Orthorhombic Ti3Ir2NiGa2Al from first principles

Ti3Ir2NiGa2Al was built from Ti3Ir2CuGa2Al (Amm2) by replacing Cu by Ni.

The geometry is from r2SCAN (500 eV cutoff) under symmetry constraints. Values from the hybrid HSE06, PBEsol and the machine-learned potential SevenNet-0 follow a separate relaxation.

Computing times, on virtual CPUs of a shared AMD EPYC server
Method | k-points | One run
r2SCAN | 10×5×5 | 88 s on 1 CPU
PBEsol | 10×5×5 | 63 s on 1 CPU
r2SCAN+SOC | 10×5×5 | 2.1 min on 2 CPUs
HSE06 | 10×5×5 | 86 s on 6 CPUs
HISS | 10×5×5 | 79 s on 6 CPUs
SevenNet-0 | n/a | under 1 s on 1 CPU
One run is the wall time to compute the 9-atom cell from scratch, at fixed geometry with those k-points, plus any analysis of its bands, orbitals and charges, which differs between methods.

The properties listed below are for a state with no moment on Ni. HSE06 tends to make a metal's bands too wide and its moments too large, so a GGA is often nearer to measurement. The density of states is a broadened average over interpolated bands, and can be 20% or more from the value at the Fermi level itself.

The crystal is orthorhombic (Amm2). Its primitive cell in fractional coordinates:
a, b, c = 3.006, 7.115, 7.115 Å; α, β, γ = 120.37°, 90°, 90°
Al 0.5 0.6482 0.6482
Ti 0 0.9999 0.9999
Ti 0 0.7704 0.3807
Ti 0 0.3807 0.7704
Ni 0 0.3814 0.3814
Ga 0.5 0.3853 0.1154
Ga 0.5 0.1154 0.3853
Ir 0.5 0.0442 0.7155
Ir 0.5 0.7155 0.0442

Property | r2SCAN | HSE06 | PBEsol | SevenNet-0
Formation energy (eV/atom) | −0.829 | −0.903 | −0.775 | −0.757
Volume per atom (Å³) | 14.59 | 14.50 | 14.37 | 14.82
Bulk modulus (GPa) | n/a | n/a | 187 | 141
Density of states at E_F (states/eV per atom) | 0.23 | 0.10 | 0.39 | n/a
Shear modulus (GPa) | n/a | n/a | 92 | 29
Debye temperature from elasticity (K) | n/a | n/a | 422 | 243
Highest phonon at Γ (cm⁻¹) | n/a | n/a | 360 | 275

It has no band gap in r2SCAN. It has none in HSE06 or HISS either.

At 0 K, PBEsol finds an imaginary vibration in a supercell of 144 atoms, which may only come from too few k-points.